Relaxed structures: MgZn2O3

A uniaxial stress strained MgZn2O3 along [001]. Positive strain is tensile. The atoms and the rest of the lattice relaxed, so that the only stress is the imposed one.

MgZn2O3 (I-4m2), relaxed in RPBE+D3 (VASP):
{"group": "I-4m2", "cell": {"a": 3.289, "c": 13.767}, "sites": [["Mg", "2b", 0, 0, 0.5], ["O", "2c", 0, 0.5, 0.25], ["O", "4f", 0, 0.5, 0.581], ["Zn", "4e", 0, 0, 0.1659]]}

MgZn2O3 (I-4m2), relaxed in PBE+D3(BJ) (SIESTA):
{"group": "I-4m2", "cell": {"a": 3.257, "c": 13.638}, "sites": [["Mg", "2b", 0, 0, 0.5], ["O", "2c", 0, 0.5, 0.25], ["O", "4f", 0, 0.5, 0.5822], ["Zn", "4e", 0, 0, 0.1665]]}

MgZn2O3 (I-4m2), +1.5% uniaxial strain along [001], relaxed in PBEsol (Quantum ESPRESSO):
{"group": "I-4m2", "cell": {"a": 3.218, "c": 13.714}, "sites": [["Mg", "2b", 0, 0, 0.5], ["O", "2c", 0, 0.5, 0.25], ["O", "4f", 0, 0.5, 0.5825], ["Zn", "4e", 0, 0, 0.1665]]}

MgZn2O3 (I-4m2), +1.5% uniaxial strain along [001], relaxed in RPBE+D3 (VASP):
{"group": "I-4m2", "cell": {"a": 3.27, "c": 13.964}, "sites": [["Mg", "2b", 0, 0, 0.5], ["O", "2c", 0, 0.5, 0.25], ["O", "4f", 0, 0.5, 0.581], ["Zn", "4e", 0, 0, 0.166]]}

MgZn2O3 (I-4m2), +1.5% uniaxial strain along [001], relaxed in PBE+D3(BJ) (SIESTA):
{"group": "I-4m2", "cell": {"a": 3.237, "c": 13.831}, "sites": [["Mg", "2b", 0, 0, 0.5], ["O", "2c", 0, 0.5, 0.25], ["O", "4f", 0, 0.5, 0.5822], ["Zn", "4e", 0, 0, 0.1666]]}

MgZn2O3 (I-4m2), +3% uniaxial strain along [001], relaxed in PBEsol (Quantum ESPRESSO):
{"group": "I-4m2", "cell": {"a": 3.198, "c": 13.917}, "sites": [["Mg", "2b", 0, 0, 0.5], ["O", "2c", 0, 0.5, 0.25], ["O", "4f", 0, 0.5, 0.5825], ["Zn", "4e", 0, 0, 0.1665]]}

MgZn2O3 (I-4m2), +3% uniaxial strain along [001], relaxed in RPBE+D3 (VASP):
{"group": "I-4m2", "cell": {"a": 3.249, "c": 14.17}, "sites": [["Mg", "2b", 0, 0, 0.5], ["O", "2c", 0, 0.5, 0.25], ["O", "4f", 0, 0.5, 0.581], ["Zn", "4e", 0, 0, 0.166]]}

MgZn2O3 (I-4m2), +3% uniaxial strain along [001], relaxed in PBE+D3(BJ) (SIESTA):
{"group": "I-4m2", "cell": {"a": 3.216, "c": 14.035}, "sites": [["Mg", "2b", 0, 0, 0.5], ["O", "2c", 0, 0.5, 0.25], ["O", "4f", 0, 0.5, 0.5822], ["Zn", "4e", 0, 0, 0.1665]]}

MgZn2O3 (I-4m2), +4.5% uniaxial strain along [001], relaxed in PBEsol (Quantum ESPRESSO):
{"group": "I-4m2", "cell": {"a": 3.179, "c": 14.119}, "sites": [["Mg", "2b", 0, 0, 0.5], ["O", "2c", 0, 0.5, 0.25], ["O", "4f", 0, 0.5, 0.5825], ["Zn", "4e", 0, 0, 0.1665]]}

MgZn2O3 (I-4m2), +4.5% uniaxial strain along [001], relaxed in RPBE+D3 (VASP):
{"group": "I-4m2", "cell": {"a": 3.229, "c": 14.376}, "sites": [["Mg", "2b", 0, 0, 0.5], ["O", "2c", 0, 0.5, 0.25], ["O", "4f", 0, 0.5, 0.5811], ["Zn", "4e", 0, 0, 0.1661]]}

MgZn2O3 (I-4m2), +4.5% uniaxial strain along [001], relaxed in PBE+D3(BJ) (SIESTA):
{"group": "I-4m2", "cell": {"a": 3.196, "c": 14.24}, "sites": [["Mg", "2b", 0, 0, 0.5], ["O", "2c", 0, 0.5, 0.25], ["O", "4f", 0, 0.5, 0.5822], ["Zn", "4e", 0, 0, 0.1664]]}

MgZn2O3 (I-4m2), +4.5% uniaxial strain along [001], other dimensions held, relaxed in PBEsol (Quantum ESPRESSO):
{"group": "I-4m2", "cell": {"a": 3.239, "c": 14.119}, "sites": [["Mg", "2b", 0, 0, 0.5], ["O", "2c", 0, 0.5, 0.25], ["O", "4f", 0, 0.5, 0.5827], ["Zn", "4e", 0, 0, 0.1666]]}

MgZn2O3 (I-4m2), +4.5% uniaxial strain along [001], other dimensions held, relaxed in RPBE+D3 (VASP):
{"group": "I-4m2", "cell": {"a": 3.291, "c": 14.376}, "sites": [["Mg", "2b", 0, 0, 0.5], ["O", "2c", 0, 0.5, 0.25], ["O", "4f", 0, 0.5, 0.5811], ["Zn", "4e", 0, 0, 0.1662]]}

MgZn2O3 (I-4m2), +4.5% uniaxial strain along [001], other dimensions held, relaxed in PBE+D3(BJ) (SIESTA):
{"group": "I-4m2", "cell": {"a": 3.258, "c": 14.24}, "sites": [["Mg", "2b", 0, 0, 0.5], ["O", "2c", 0, 0.5, 0.25], ["O", "4f", 0, 0.5, 0.5824], ["Zn", "4e", 0, 0, 0.1666]]}
